Crystal record: Pd3Si4 (R-3m)

This crystal was modelled from Pd3Sn4 (R-3m) by replacing Sn by Si.

Structure relaxed by r2SCAN in the program VASP. Relaxed separately: PBEsol (VASP), the machine-learned potential PET-MAD-S 1.6 and vdW-DF2 (VASP).

Computing times, on virtual CPUs of a shared Intel Xeon server
Method | k-points | One run
r2SCAN (VASP) | 11×11×11 | 3.1 min on 2 CPUs
PBEsol (VASP) | 11×11×11 | 2.9 min on 1 CPU
vdW-DF2 (VASP) | 11×11×11 | 3 min on 1 CPU
SCAN (VASP) | 11×11×11 | 7.8 min on 1 CPU
PET-MAD-S 1.6 | n/a | under 1 s on 1 CPU
One run is the wall time to compute the 7-atom cell from scratch, at fixed geometry with those k-points, plus any analysis of its bands, orbitals and charges, which differs between methods.

A machine-learned potential finds that this structure, once disturbed, distorts and gains at least 9 meV per atom. vdW-DF2 is the second nonlocal van der Waals functional, made for molecules. The density of states is a broadened average over interpolated bands, and can be 20% or more from the value at the Fermi level itself.

data_Pd3Si4
_symmetry_space_group_name_H-M 'R-3m'
_symmetry_Int_Tables_number 166
_cell_length_a 3.799
_cell_length_b 3.799
_cell_length_c 26.475
_cell_angle_alpha 90
_cell_angle_beta 90
_cell_angle_gamma 120
loop_
_atom_site_label
_atom_site_fract_x
_atom_site_fract_y
_atom_site_fract_z
Pd1 0 0 0
Pd2 0 0 0.0999
Si1 0 0 0.1922
Si2 0 0 0.3811

Property | Method and value
Formation energy (eV/atom) | r2SCAN gives −0.285, PBEsol gives −0.399, PET-MAD-S 1.6 gives −0.287, vdW-DF2 gives −0.071
Volume per atom (Å³) | r2SCAN gives 15.75, PBEsol gives 15.54, PET-MAD-S 1.6 gives 15.74, vdW-DF2 gives 17.71
Bulk modulus (GPa) | PET-MAD-S 1.6 gives 144
Density of states at E_F (states/eV per atom) | r2SCAN gives 0.31, PBEsol gives 0.33, vdW-DF2 gives 0.46

It has no band gap in r2SCAN, and the states at the Fermi level are mainly Pd d and Si p.

At 0 K, PET-MAD-S 1.6 finds no imaginary vibration in a supercell of 28 atoms.